Relaxed structures: Mo2TiSi3

A uniaxial stress strained Mo2TiSi3 along [010]. Positive strain is tensile. Indices refer to the conventional cell of the ordered crystal (Amm2). The atoms and the rest of the lattice relaxed, so that the only stress is the imposed one.

Mo2TiSi3 (Amm2), relaxed in rev-vdW-DF2 (VASP):
{"group": "Amm2", "cell": {"a": 4.56, "b": 4.579, "c": 8.212}, "sites": [["Mo", "2a", 0, 0, 0.0017], ["Mo", "2b", 0.5, 0, 0.5078], ["Si", "2a", 0, 0, 0.3363], ["Si", "2a", 0, 0, 0.665], ["Si", "2b", 0.5, 0, 0.1571], ["Ti", "2b", 0.5, 0, 0.8321]]}

Mo2TiSi3 (Amm2), relaxed in MS-PBEl (VASP):
{"group": "Amm2", "cell": {"a": 4.552, "b": 4.57, "c": 8.221}, "sites": [["Mo", "2a", 0, 0, 0.002], ["Mo", "2b", 0.5, 0, 0.508], ["Si", "2a", 0, 0, 0.3367], ["Si", "2a", 0, 0, 0.6643], ["Si", "2b", 0.5, 0, 0.1568], ["Ti", "2b", 0.5, 0, 0.832]]}

Mo2TiSi3 (Amm2), -1.5% uniaxial strain along [010], relaxed in r2SCAN (our DFT code):
{"group": "Amm2", "cell": {"a": 4.56, "b": 4.502, "c": 8.227}, "sites": [["Mo", "2a", 0, 0, 0.998], ["Mo", "2b", 0.5, 0, 0.4914], ["Si", "2a", 0, 0, 0.3353], ["Si", "2a", 0, 0, 0.6634], ["Si", "2b", 0.5, 0, 0.844], ["Ti", "2b", 0.5, 0, 0.1679]]}

Mo2TiSi3 (Amm2), -1.5% uniaxial strain along [010], relaxed in PBEsol (our DFT code):
{"group": "Amm2", "cell": {"a": 4.535, "b": 4.479, "c": 8.212}, "sites": [["Mo", "2a", 0, 0, 0.9985], ["Mo", "2b", 0.5, 0, 0.4916], ["Si", "2a", 0, 0, 0.3348], ["Si", "2a", 0, 0, 0.6641], ["Si", "2b", 0.5, 0, 0.8435], ["Ti", "2b", 0.5, 0, 0.1676]]}

Mo2TiSi3 (Amm2), -1.5% uniaxial strain along [010], relaxed in rev-vdW-DF2 (VASP):
{"group": "Amm2", "cell": {"a": 4.569, "b": 4.51, "c": 8.254}, "sites": [["Mo", "2a", 0, 0, 0.9986], ["Mo", "2b", 0.5, 0, 0.4915], ["Si", "2a", 0, 0, 0.3346], ["Si", "2a", 0, 0, 0.6637], ["Si", "2b", 0.5, 0, 0.8439], ["Ti", "2b", 0.5, 0, 0.1677]]}

Mo2TiSi3 (Amm2), -1.5% uniaxial strain along [010], relaxed in MS-PBEl (VASP):
{"group": "Amm2", "cell": {"a": 4.559, "b": 4.502, "c": 8.262}, "sites": [["Mo", "2a", 0, 0, 0.9984], ["Mo", "2b", 0.5, 0, 0.4912], ["Si", "2a", 0, 0, 0.3353], ["Si", "2a", 0, 0, 0.6632], ["Si", "2b", 0.5, 0, 0.8441], ["Ti", "2b", 0.5, 0, 0.1678]]}

Mo2TiSi3 (Amm2), -1.5% uniaxial strain along [010], relaxed in HSE06 (our DFT code):
{"group": "Amm2", "cell": {"a": 4.551, "b": 4.491, "c": 8.189}, "sites": [["Mo", "2a", 0, 0, 0.9985], ["Mo", "2b", 0.5, 0, 0.4908], ["Si", "2a", 0, 0, 0.3355], ["Si", "2a", 0, 0, 0.6625], ["Si", "2b", 0.5, 0, 0.8453], ["Ti", "2b", 0.5, 0, 0.1674]]}

Mo2TiSi3 (Amm2), -0.75% uniaxial strain along [010], relaxed in r2SCAN (our DFT code):
{"group": "Amm2", "cell": {"a": 4.556, "b": 4.536, "c": 8.206}, "sites": [["Mo", "2a", 0, 0, 0.9978], ["Mo", "2b", 0.5, 0, 0.4917], ["Si", "2a", 0, 0, 0.3356], ["Si", "2a", 0, 0, 0.6634], ["Si", "2b", 0.5, 0, 0.8435], ["Ti", "2b", 0.5, 0, 0.168]]}

Mo2TiSi3 (Amm2), -0.75% uniaxial strain along [010], relaxed in PBEsol (our DFT code):
{"group": "Amm2", "cell": {"a": 4.531, "b": 4.513, "c": 8.191}, "sites": [["Mo", "2a", 0, 0, 0.9983], ["Mo", "2b", 0.5, 0, 0.4919], ["Si", "2a", 0, 0, 0.335], ["Si", "2a", 0, 0, 0.6641], ["Si", "2b", 0.5, 0, 0.843], ["Ti", "2b", 0.5, 0, 0.1676]]}

Mo2TiSi3 (Amm2), -0.75% uniaxial strain along [010], relaxed in rev-vdW-DF2 (VASP):
{"group": "Amm2", "cell": {"a": 4.565, "b": 4.545, "c": 8.232}, "sites": [["Mo", "2a", 0, 0, 0.9984], ["Mo", "2b", 0.5, 0, 0.4918], ["Si", "2a", 0, 0, 0.3348], ["Si", "2a", 0, 0, 0.6637], ["Si", "2b", 0.5, 0, 0.8434], ["Ti", "2b", 0.5, 0, 0.1678]]}

Mo2TiSi3 (Amm2), -0.75% uniaxial strain along [010], relaxed in MS-PBEl (VASP):
{"group": "Amm2", "cell": {"a": 4.555, "b": 4.537, "c": 8.241}, "sites": [["Mo", "2a", 0, 0, 0.9982], ["Mo", "2b", 0.5, 0, 0.4916], ["Si", "2a", 0, 0, 0.3355], ["Si", "2a", 0, 0, 0.6632], ["Si", "2b", 0.5, 0, 0.8436], ["Ti", "2b", 0.5, 0, 0.1679]]}

Mo2TiSi3 (Amm2), -0.75% uniaxial strain along [010], relaxed in HSE06 (our DFT code):
{"group": "Amm2", "cell": {"a": 4.546, "b": 4.525, "c": 8.168}, "sites": [["Mo", "2a", 0, 0, 0.9982], ["Mo", "2b", 0.5, 0, 0.4912], ["Si", "2a", 0, 0, 0.3358], ["Si", "2a", 0, 0, 0.6625], ["Si", "2b", 0.5, 0, 0.8448], ["Ti", "2b", 0.5, 0, 0.1675]]}

Mo2TiSi3 (Amm2), +0.75% uniaxial strain along [010], relaxed in r2SCAN (our DFT code):
{"group": "Amm2", "cell": {"a": 4.548, "b": 4.605, "c": 8.167}, "sites": [["Mo", "2a", 0, 0, 0.0025], ["Mo", "2b", 0.5, 0, 0.5076], ["Si", "2a", 0, 0, 0.3366], ["Si", "2a", 0, 0, 0.6639], ["Si", "2b", 0.5, 0, 0.1576], ["Ti", "2b", 0.5, 0, 0.8318]]}

Mo2TiSi3 (Amm2), +0.75% uniaxial strain along [010], relaxed in PBEsol (our DFT code):
{"group": "Amm2", "cell": {"a": 4.522, "b": 4.582, "c": 8.152}, "sites": [["Mo", "2a", 0, 0, 0.0019], ["Mo", "2b", 0.5, 0, 0.5074], ["Si", "2a", 0, 0, 0.3358], ["Si", "2a", 0, 0, 0.6646], ["Si", "2b", 0.5, 0, 0.158], ["Ti", "2b", 0.5, 0, 0.8322]]}

Mo2TiSi3 (Amm2), +0.75% uniaxial strain along [010], relaxed in rev-vdW-DF2 (VASP):
{"group": "Amm2", "cell": {"a": 4.556, "b": 4.613, "c": 8.193}, "sites": [["Mo", "2a", 0, 0, 0.0019], ["Mo", "2b", 0.5, 0, 0.5075], ["Si", "2a", 0, 0, 0.3363], ["Si", "2a", 0, 0, 0.6647], ["Si", "2b", 0.5, 0, 0.1576], ["Ti", "2b", 0.5, 0, 0.8321]]}

Mo2TiSi3 (Amm2), +0.75% uniaxial strain along [010], relaxed in MS-PBEl (VASP):
{"group": "Amm2", "cell": {"a": 4.548, "b": 4.605, "c": 8.201}, "sites": [["Mo", "2a", 0, 0, 0.0022], ["Mo", "2b", 0.5, 0, 0.5076], ["Si", "2a", 0, 0, 0.3366], ["Si", "2a", 0, 0, 0.6642], ["Si", "2b", 0.5, 0, 0.1574], ["Ti", "2b", 0.5, 0, 0.832]]}

Mo2TiSi3 (Amm2), +0.75% uniaxial strain along [010], relaxed in HSE06 (our DFT code):
{"group": "Amm2", "cell": {"a": 4.537, "b": 4.594, "c": 8.129}, "sites": [["Mo", "2a", 0, 0, 0.0022], ["Mo", "2b", 0.5, 0, 0.5079], ["Si", "2a", 0, 0, 0.3373], ["Si", "2a", 0, 0, 0.6638], ["Si", "2b", 0.5, 0, 0.1564], ["Ti", "2b", 0.5, 0, 0.8323]]}

Mo2TiSi3 (Amm2), +1.5% uniaxial strain along [010], relaxed in r2SCAN (our DFT code):
{"group": "Amm2", "cell": {"a": 4.544, "b": 4.639, "c": 8.149}, "sites": [["Mo", "2a", 0, 0, 0.0027], ["Mo", "2b", 0.5, 0, 0.5072], ["Si", "2a", 0, 0, 0.3365], ["Si", "2a", 0, 0, 0.6637], ["Si", "2b", 0.5, 0, 0.1581], ["Ti", "2b", 0.5, 0, 0.8318]]}

Mo2TiSi3 (Amm2), +1.5% uniaxial strain along [010], relaxed in PBEsol (our DFT code):
{"group": "Amm2", "cell": {"a": 4.517, "b": 4.616, "c": 8.134}, "sites": [["Mo", "2a", 0, 0, 0.0021], ["Mo", "2b", 0.5, 0, 0.507], ["Si", "2a", 0, 0, 0.3358], ["Si", "2a", 0, 0, 0.6644], ["Si", "2b", 0.5, 0, 0.1585], ["Ti", "2b", 0.5, 0, 0.8322]]}

Mo2TiSi3 (Amm2), +1.5% uniaxial strain along [010], relaxed in rev-vdW-DF2 (VASP):
{"group": "Amm2", "cell": {"a": 4.551, "b": 4.648, "c": 8.174}, "sites": [["Mo", "2a", 0, 0, 0.002], ["Mo", "2b", 0.5, 0, 0.507], ["Si", "2a", 0, 0, 0.3362], ["Si", "2a", 0, 0, 0.6646], ["Si", "2b", 0.5, 0, 0.1581], ["Ti", "2b", 0.5, 0, 0.832]]}

Mo2TiSi3 (Amm2), +1.5% uniaxial strain along [010], relaxed in MS-PBEl (VASP):
{"group": "Amm2", "cell": {"a": 4.544, "b": 4.639, "c": 8.182}, "sites": [["Mo", "2a", 0, 0, 0.0024], ["Mo", "2b", 0.5, 0, 0.5071], ["Si", "2a", 0, 0, 0.3366], ["Si", "2a", 0, 0, 0.6641], ["Si", "2b", 0.5, 0, 0.1579], ["Ti", "2b", 0.5, 0, 0.8319]]}

Mo2TiSi3 (Amm2), +1.5% uniaxial strain along [010], relaxed in HSE06 (our DFT code):
{"group": "Amm2", "cell": {"a": 4.533, "b": 4.628, "c": 8.111}, "sites": [["Mo", "2a", 0, 0, 0.0024], ["Mo", "2b", 0.5, 0, 0.5074], ["Si", "2a", 0, 0, 0.3372], ["Si", "2a", 0, 0, 0.6636], ["Si", "2b", 0.5, 0, 0.1571], ["Ti", "2b", 0.5, 0, 0.8323]]}

Mo2TiSi3 (Amm2), +1.5% uniaxial strain along [010], other dimensions held, relaxed in r2SCAN (our DFT code):
{"group": "Amm2", "cell": {"a": 4.552, "b": 4.639, "c": 8.186}, "sites": [["Mo", "2a", 0, 0, 0.0026], ["Mo", "2b", 0.5, 0, 0.5077], ["Si", "2a", 0, 0, 0.3368], ["Si", "2a", 0, 0, 0.6636], ["Si", "2b", 0.5, 0, 0.1575], ["Ti", "2b", 0.5, 0, 0.8319]]}

Mo2TiSi3 (Amm2), +1.5% uniaxial strain along [010], other dimensions held, relaxed in PBEsol (our DFT code):
{"group": "Amm2", "cell": {"a": 4.526, "b": 4.616, "c": 8.171}, "sites": [["Mo", "2a", 0, 0, 0.0019], ["Mo", "2b", 0.5, 0, 0.5075], ["Si", "2a", 0, 0, 0.336], ["Si", "2a", 0, 0, 0.6644], ["Si", "2b", 0.5, 0, 0.1579], ["Ti", "2b", 0.5, 0, 0.8323]]}

Mo2TiSi3 (Amm2), +1.5% uniaxial strain along [010], other dimensions held, relaxed in rev-vdW-DF2 (VASP):
{"group": "Amm2", "cell": {"a": 4.56, "b": 4.648, "c": 8.212}, "sites": [["Mo", "2a", 0, 0, 0.0019], ["Mo", "2b", 0.5, 0, 0.5076], ["Si", "2a", 0, 0, 0.3365], ["Si", "2a", 0, 0, 0.6645], ["Si", "2b", 0.5, 0, 0.1575], ["Ti", "2b", 0.5, 0, 0.8321]]}

Mo2TiSi3 (Amm2), +1.5% uniaxial strain along [010], other dimensions held, relaxed in MS-PBEl (VASP):
{"group": "Amm2", "cell": {"a": 4.552, "b": 4.639, "c": 8.221}, "sites": [["Mo", "2a", 0, 0, 0.0023], ["Mo", "2b", 0.5, 0, 0.5077], ["Si", "2a", 0, 0, 0.3368], ["Si", "2a", 0, 0, 0.664], ["Si", "2b", 0.5, 0, 0.1573], ["Ti", "2b", 0.5, 0, 0.832]]}

Mo2TiSi3 (Amm2), +1.5% uniaxial strain along [010], other dimensions held, relaxed in HSE06 (our DFT code):
{"group": "Amm2", "cell": {"a": 4.542, "b": 4.628, "c": 8.148}, "sites": [["Mo", "2a", 0, 0, 0.0023], ["Mo", "2b", 0.5, 0, 0.508], ["Si", "2a", 0, 0, 0.3375], ["Si", "2a", 0, 0, 0.6635], ["Si", "2b", 0.5, 0, 0.1564], ["Ti", "2b", 0.5, 0, 0.8323]]}
